Crystal record: HfTa2NbSi4 (Pmm2)

HfTa2NbSi4 was modelled from HfTa2TiSi4 (Pmm2; itself made from TiSi by substitution) by replacing Ti by Nb.

How was it computed?
The geometry is from PBE (GPAW, 550 eV cutoff) under symmetry constraints. Values from the machine-learned potential PET-MAD-S 1.6 follow a separate relaxation.

Computing times, on virtual CPUs of a shared server
Method | k-points | One run
PBE (GPAW) | 12×5×7 | 3.3 min on 4 CPUs
r2SCAN (VASP) | 12×5×7 | not given
PET-MAD-S 1.6 | n/a | under 1 s on 1 CPU
One run is the wall time to compute the 8-atom cell from scratch, at fixed geometry with those k-points, plus any analysis of its bands, orbitals and charges, which differs between methods.

A machine-learned potential finds that this structure, once disturbed, distorts and gains at least 29 meV per atom. The density of states is a broadened average over interpolated bands, and can be 20% or more from the value at the Fermi level itself. The k-mesh alone can make changes of about 3% in the density of states, so its trend here is hardly resolved.

Where are the atoms?
{"space_group": "Pmm2 (No. 25)", "abc_angstrom": [3.403, 7.956, 4.885], "angles": [90, 90, 90], "sites": [["Si", "2g", 0, 0.2564, 0.6112], ["Si", "2h", 0.5, 0.2495, 0.1021], ["Nb", "1a", 0, 0, 0.9939], ["Hf", "1c", 0.5, 0, 0.4994], ["Ta", "1b", 0, 0.5, 0.9952], ["Ta", "1d", 0.5, 0.5, 0.4911]]}

What is known of its stability?
At 0 K, PET-MAD-S 1.6 finds it unstable, with imaginary vibration at the zone centre (down to 102i cm⁻¹).

What does the calculation predict?
Property | PBE | PET-MAD-S 1.6
Formation energy (eV/atom) | −0.322 | −0.325
Volume per atom (Å³) | 16.53 | 16.36
Density of states at E_F (states/eV per atom) | 0.46 | n/a

It has no band gap in PBE.